Relaxed structures: Zr3S2Se4

In Zr3S2Se4, one Se atom in 16 (site 4 of 4) was replaced by N, Br or Sb. All runs used one cell of 36 atoms, in which the atoms and the lattice relaxed.

Zr3S2Se4 (P3m1), relaxed in rVV10:
{"group": "P3m1", "cell": {"a": 3.788, "c": 18.175}, "sites": [["S", "1b", "1/3", "2/3", 0.2494], ["S", "1b", "1/3", "2/3", 0.92], ["Se", "1b", "1/3", "2/3", 0.58], ["Se", "1c", "2/3", "1/3", 0.0866], ["Se", "1c", "2/3", "1/3", 0.416], ["Se", "1c", "2/3", "1/3", 0.7573], ["Zr", "1a", 0, 0, 0.3257], ["Zr", "1a", 0, 0, 0.6686], ["Zr", "1a", 0, 0, 0.9963]]}

Zr3S2Se4 (P3m1), relaxed in r2SCAN+rVV10:
{"group": "P3m1", "cell": {"a": 3.755, "c": 18.222}, "sites": [["S", "1b", "1/3", "2/3", 0.2508], ["S", "1b", "1/3", "2/3", 0.9211], ["Se", "1b", "1/3", "2/3", 0.5817], ["Se", "1c", "2/3", "1/3", 0.0849], ["Se", "1c", "2/3", "1/3", 0.4146], ["Se", "1c", "2/3", "1/3", 0.7553], ["Zr", "1a", 0, 0, 0.3263], ["Zr", "1a", 0, 0, 0.6685], ["Zr", "1a", 0, 0, 0.9967]]}

N substituting for Se (site 4 of 4) in Zr3S2Se4 (P3m1), 1 in 16, relaxed in r2SCAN+D3(BJ):
{"group": "P3m1", "cell": {"a": 7.456, "c": 17.989}, "sites": [["N", "1a", 0, 0, 0.9618], ["S", "1b", "1/3", "2/3", 0.0742], ["S", "1b", "1/3", "2/3", 0.7503], ["S", "3d", 0.3331, 0.1665, 0.7506], ["S", "3d", 0.3439, 0.1719, 0.0821], ["Se", "1a", 0, 0, 0.241], ["Se", "1a", 0, 0, 0.5836], ["Se", "1b", "1/3", "2/3", 0.4178], ["Se", "3d", 0.0012, 0.5006, 0.9125], ["Se", "3d", 0.0015, 0.5008, 0.2405], ["Se", "3d", 0.3342, 0.1671, 0.4175], ["Se", "3d", 0.5001, 0.0002, 0.5838], ["Zr", "1c", "2/3", "1/3", 0.0016], ["Zr", "1c", "2/3", "1/3", 0.3279], ["Zr", "1c", "2/3", "1/3", 0.6739], ["Zr", "3d", 0.1519, 0.3038, 0.9995], ["Zr", "3d", 0.1666, 0.3332, 0.6738], ["Zr", "3d", 0.1667, 0.3334, 0.329]]}

N substituting for Se (site 4 of 4) in Zr3S2Se4 (P3m1), 1 in 16, relaxed in rVV10:
{"group": "P3m1", "cell": {"a": 7.522, "c": 18.052}, "sites": [["N", "1a", 0, 0, 0.9613], ["S", "1b", "1/3", "2/3", 0.0752], ["S", "1b", "1/3", "2/3", 0.7513], ["S", "3d", 0.3333, 0.1666, 0.7517], ["S", "3d", 0.3442, 0.1721, 0.0828], ["Se", "1a", 0, 0, 0.2395], ["Se", "1a", 0, 0, 0.5825], ["Se", "1b", "1/3", "2/3", 0.4195], ["Se", "3d", 0.0001, 0.5, 0.5826], ["Se", "3d", 0.0012, 0.5006, 0.9108], ["Se", "3d", 0.0018, 0.5009, 0.2389], ["Se", "3d", 0.3343, 0.1671, 0.4191], ["Zr", "1c", "2/3", "1/3", 0.0018], ["Zr", "1c", "2/3", "1/3", 0.3277], ["Zr", "1c", "2/3", "1/3", 0.6742], ["Zr", "3d", 0.1521, 0.3041, 0.9994], ["Zr", "3d", 0.1665, 0.3331, 0.6745], ["Zr", "3d", 0.1667, 0.3334, 0.3291]]}

N substituting for Se (site 4 of 4) in Zr3S2Se4 (P3m1), 1 in 16, relaxed in r2SCAN+rVV10:
{"group": "P3m1", "cell": {"a": 7.463, "c": 18.035}, "sites": [["N", "1a", 0, 0, 0.962], ["S", "1b", "1/3", "2/3", 0.0742], ["S", "1b", "1/3", "2/3", 0.7501], ["S", "3d", 0.3331, 0.1666, 0.7504], ["S", "3d", 0.3438, 0.1719, 0.0821], ["Se", "1a", 0, 0, 0.2411], ["Se", "1a", 0, 0, 0.5837], ["Se", "1b", "1/3", "2/3", 0.4177], ["Se", "3d", 0.0011, 0.5005, 0.9127], ["Se", "3d", 0.0015, 0.5007, 0.2406], ["Se", "3d", 0.3342, 0.1671, 0.4173], ["Se", "3d", 0.5001, 0.0001, 0.5839], ["Zr", "1c", "2/3", "1/3", 0.0018], ["Zr", "1c", "2/3", "1/3", 0.3279], ["Zr", "1c", "2/3", "1/3", 0.6738], ["Zr", "3d", 0.1519, 0.3037, 0.9996], ["Zr", "3d", 0.1666, 0.3333, 0.6737], ["Zr", "3d", 0.1667, 0.3335, 0.329]]}

Br substituting for Se (site 4 of 4) in Zr3S2Se4 (P3m1), 1 in 16, spin-polarized, relaxed in r2SCAN+D3(BJ):
{"group": "P3m1", "cell": {"a": 7.485, "c": 18.248}, "sites": [["Br", "1a", 0, 0, 0.9108], ["S", "1b", "1/3", "2/3", 0.083], ["S", "1b", "1/3", "2/3", 0.7487], ["S", "3d", 0.3293, 0.1647, 0.0791], ["S", "3d", 0.3337, 0.1668, 0.7487], ["Se", "1a", 0, 0, 0.2447], ["Se", "1a", 0, 0, 0.5847], ["Se", "1b", "1/3", "2/3", 0.4183], ["Se", "3d", 0.0001, 0.5001, 0.5846], ["Se", "3d", 0.0017, 0.5009, 0.9154], ["Se", "3d", 0.3333, 0.1666, 0.4184], ["Se", "3d", 0.5001, 0.0002, 0.2446], ["Zr", "1c", "2/3", "1/3", 0.0046], ["Zr", "1c", "2/3", "1/3", 0.3317], ["Zr", "1c", "2/3", "1/3", 0.6725], ["Zr", "3d", 0.1666, 0.3333, 0.3315], ["Zr", "3d", 0.1667, 0.3335, 0.6728], ["Zr", "3d", 0.1717, 0.3433, 0.0051]]}

Br substituting for Se (site 4 of 4) in Zr3S2Se4 (P3m1), 1 in 16, spin-polarized, relaxed in rVV10:
{"group": "P3m1", "cell": {"a": 7.559, "c": 18.256}, "sites": [["Br", "1a", 0, 0, 0.9092], ["S", "1b", "1/3", "2/3", 0.0839], ["S", "1b", "1/3", "2/3", 0.7501], ["S", "3d", 0.3292, 0.1646, 0.0798], ["S", "3d", 0.3338, 0.1669, 0.75], ["Se", "1a", 0, 0, 0.243], ["Se", "1a", 0, 0, 0.5836], ["Se", "1b", "1/3", "2/3", 0.4199], ["Se", "3d", 0.0002, 0.5001, 0.5835], ["Se", "3d", 0.0016, 0.5008, 0.9137], ["Se", "3d", 0.3332, 0.1666, 0.42], ["Se", "3d", 0.5002, 0.0003, 0.243], ["Zr", "1c", "2/3", "1/3", 0.0048], ["Zr", "1c", "2/3", "1/3", 0.3317], ["Zr", "1c", "2/3", "1/3", 0.6731], ["Zr", "3d", 0.1666, 0.3332, 0.3314], ["Zr", "3d", 0.1667, 0.3335, 0.6736], ["Zr", "3d", 0.1718, 0.3436, 0.0052]]}

Br substituting for Se (site 4 of 4) in Zr3S2Se4 (P3m1), 1 in 16, spin-polarized, relaxed in r2SCAN+rVV10:
{"group": "P3m1", "cell": {"a": 7.492, "c": 18.29}, "sites": [["Br", "1a", 0, 0, 0.911], ["S", "1b", "1/3", "2/3", 0.0829], ["S", "1b", "1/3", "2/3", 0.7486], ["S", "3d", 0.3293, 0.1647, 0.079], ["S", "3d", 0.3336, 0.1668, 0.7486], ["Se", "1a", 0, 0, 0.2448], ["Se", "1a", 0, 0, 0.5848], ["Se", "1b", "1/3", "2/3", 0.4183], ["Se", "3d", 0, 0.5, 0.5847], ["Se", "3d", 0.0017, 0.5009, 0.9155], ["Se", "3d", 0.3333, 0.1666, 0.4183], ["Se", "3d", 0.5001, 0.0002, 0.2448], ["Zr", "1c", "2/3", "1/3", 0.0045], ["Zr", "1c", "2/3", "1/3", 0.3317], ["Zr", "1c", "2/3", "1/3", 0.6725], ["Zr", "3d", 0.1666, 0.3332, 0.3315], ["Zr", "3d", 0.1667, 0.3335, 0.6727], ["Zr", "3d", 0.1717, 0.3433, 0.0051]]}

Sb substituting for Se (site 4 of 4) in Zr3S2Se4 (P3m1), 1 in 16, spin-polarized, relaxed in r2SCAN+D3(BJ):
{"group": "P3m1", "cell": {"a": 7.487, "c": 18.386}, "sites": [["S", "1b", "1/3", "2/3", 0.0836], ["S", "1b", "1/3", "2/3", 0.7461], ["S", "3d", 0.3319, 0.166, 0.7461], ["S", "3d", 0.3355, 0.1678, 0.0814], ["Sb", "1a", 0, 0, 0.8995], ["Se", "1a", 0, 0, 0.2459], ["Se", "1a", 0, 0, 0.5832], ["Se", "1b", "1/3", "2/3", 0.4182], ["Se", "3d", 0.001, 0.5005, 0.9177], ["Se", "3d", 0.3332, 0.1666, 0.4183], ["Se", "3d", 0.5001, 0.0003, 0.246], ["Se", "3d", 0.5007, 0.0013, 0.5834], ["Zr", "1c", "2/3", "1/3", 0.0037], ["Zr", "1c", "2/3", "1/3", 0.3323], ["Zr", "1c", "2/3", "1/3", 0.6726], ["Zr", "3d", 0.1667, 0.3333, 0.3321], ["Zr", "3d", 0.1671, 0.3342, 0.6703], ["Zr", "3d", 0.1678, 0.3356, 0.0098]]}

Sb substituting for Se (site 4 of 4) in Zr3S2Se4 (P3m1), 1 in 16, spin-polarized, relaxed in rVV10:
{"group": "P3m1", "cell": {"a": 7.558, "c": 18.386}, "sites": [["S", "1b", "1/3", "2/3", 0.0849], ["S", "1b", "1/3", "2/3", 0.7472], ["S", "3d", 0.3311, 0.1656, 0.7473], ["S", "3d", 0.3358, 0.1679, 0.0824], ["Sb", "1a", 0, 0, 0.8979], ["Se", "1a", 0, 0, 0.2442], ["Se", "1a", 0, 0, 0.5816], ["Se", "1b", "1/3", "2/3", 0.4198], ["Se", "3d", 0.0013, 0.5007, 0.9161], ["Se", "3d", 0.3331, 0.1666, 0.4199], ["Se", "3d", 0.5002, 0.0003, 0.2443], ["Se", "3d", 0.501, 0.002, 0.582], ["Zr", "1c", "2/3", "1/3", 0.0037], ["Zr", "1c", "2/3", "1/3", 0.3322], ["Zr", "1c", "2/3", "1/3", 0.6742], ["Zr", "3d", 0.1666, 0.3333, 0.3321], ["Zr", "3d", 0.1674, 0.3347, 0.6704], ["Zr", "3d", 0.1679, 0.3357, 0.0104]]}

Sb substituting for Se (site 4 of 4) in Zr3S2Se4 (P3m1), 1 in 16, spin-polarized, relaxed in r2SCAN+rVV10:
{"group": "P3m1", "cell": {"a": 7.494, "c": 18.432}, "sites": [["S", "1b", "1/3", "2/3", 0.0836], ["S", "1b", "1/3", "2/3", 0.7458], ["S", "3d", 0.332, 0.166, 0.7458], ["S", "3d", 0.3355, 0.1678, 0.0814], ["Sb", "1a", 0, 0, 0.8997], ["Se", "1a", 0, 0, 0.2461], ["Se", "1a", 0, 0, 0.5832], ["Se", "1b", "1/3", "2/3", 0.4181], ["Se", "3d", 0.001, 0.5005, 0.9179], ["Se", "3d", 0.3332, 0.1666, 0.4182], ["Se", "3d", 0.5001, 0.0003, 0.2461], ["Se", "3d", 0.5006, 0.0012, 0.5834], ["Zr", "1c", "2/3", "1/3", 0.0038], ["Zr", "1c", "2/3", "1/3", 0.3323], ["Zr", "1c", "2/3", "1/3", 0.6723], ["Zr", "3d", 0.1667, 0.3333, 0.3322], ["Zr", "3d", 0.1671, 0.3341, 0.6702], ["Zr", "3d", 0.1678, 0.3356, 0.0098]]}
